Computed properties of V7Mo (I4/mmm)

This crystal was derived from Ta7Mo (I4/mmm) by replacing Ta by V.

We optimised the atoms and lattice with plane-wave r2SCAN in VASP, keeping the symmetry. For comparison we relaxed it with PBEsol (Quantum ESPRESSO) and the machine-learned potential PET-OMat-S.

Computing times, on virtual CPUs of a shared AMD EPYC server
Method | k-points | One run
r2SCAN (VASP) | 8×8×8 | not given
r2SCAN (GPAW) | 8×8×8 | 10 min on 8 CPUs
PBEsol (Quantum ESPRESSO) | 8×8×8 | not given
OFR2 (VASP) | 8×8×8 | not given
PET-OMat-S | n/a | under 1 s on 1 CPU
One run is the wall time to compute the 8-atom cell from scratch, at fixed geometry with those k-points, plus any analysis of its bands, orbitals and charges, which differs between methods.

The density of states is a broadened average over interpolated bands, and can be 20% or more from the value at the Fermi level itself.

Property | Method and value
Formation energy (eV/atom) | r2SCAN gives −0.041, PBEsol gives −0.041, PET-OMat-S gives −0.034
Volume per atom (Å³) | r2SCAN gives 13.56, PBEsol gives 13.19, PET-OMat-S gives 13.71
Bulk modulus (GPa) | PET-OMat-S gives 176
Density of states at E_F (states/eV per atom) | r2SCAN gives 1.50, PBEsol gives 1.51

It has no band gap in r2SCAN, and the states at the Fermi level are mainly V d.

At 0 K, PET-OMat-S finds no imaginary vibration in a supercell of 64 atoms.

data_V7Mo
_symmetry_space_group_name_H-M 'I4/mmm'
_symmetry_Int_Tables_number 139
_cell_length_a 4.254
_cell_length_b 4.254
_cell_length_c 11.99
_cell_angle_alpha 90
_cell_angle_beta 90
_cell_angle_gamma 90
loop_
_atom_site_label
_atom_site_fract_x
_atom_site_fract_y
_atom_site_fract_z
Mo1 0 0 0.5
V1 0 0 0
V2 0 0 0.2447
V3 0 0.5 0.1259